Crystal record: Na3NbSe4 (I-43m)

This crystal was modelled from Na3SbSe4 (I-43m) by replacing Sb by Nb.

Our DFT code relaxed the cell in PBE, with our DFT code's soft PAW datasets, plane waves to 420 eV, Gaussian smearing of 0.02 eV. That geometry also served for G0W0@PBEsol (VASP). A copy was also relaxed with the machine-learned potential PET-OMat-S.

Computing times, on virtual CPUs of a shared Intel Xeon (Granite Rapids) server
Method | k-points | One run
PBE (our DFT code) | 4×4×4 | 25 s on 1 CPU
r2SCAN (our DFT code) | 4×4×4 | 20 s on 1 CPU
HSE06@PBE (GPAW) | 3×3×3 | not given
G0W0@PBEsol (VASP) | 2×2×2 | not given
PET-OMat-S | n/a | under 1 s on 1 CPU
One run is the wall time to compute the 8-atom cell from scratch, at fixed geometry with those k-points, plus any analysis of its bands, orbitals and charges, which differs between methods.

The G0W0@PBEsol gap is rough, as its k-mesh is coarse.

The crystal is cubic (I-43m). Its primitive cell in extended XYZ format, in Å:
8
Lattice="3.7556 -3.7556 3.7556 -3.7556 3.7556 3.7556 -3.7556 -3.7556 -3.7556" pbc="T T T"
Na 0 -3.756 0
Na -3.756 0 0
Na 0 0 3.756
Se -1.402 -1.402 -1.402
Se -1.402 1.402 1.402
Se 1.402 -1.402 1.402
Se -2.353 -2.353 2.353
Nb 0 0 0

At 0 K, PBE finds almost no stiffness against one strain, though local-orbital LDA in the program SIESTA finds no imaginary vibration at the zone centre.

Band gap (eV): PBE gives 1.29, G0W0@PBEsol gives 2.42
Formation energy (eV/atom): PBE gives −0.965, PET-OMat-S gives −0.957
Volume per atom (Å³): PBE gives 26.48, PET-OMat-S gives 26.67
Harmonic-mean electron mass (m_e): PBE gives 0.917
Harmonic-mean hole mass (m_e): PBE gives 0.67

In PBE the gap is direct; the valence edge is mainly Se p; the conduction edge is mainly Nb d. Local-orbital LDA in the program SIESTA disagrees on the volume per atom, giving 23.76 Å³.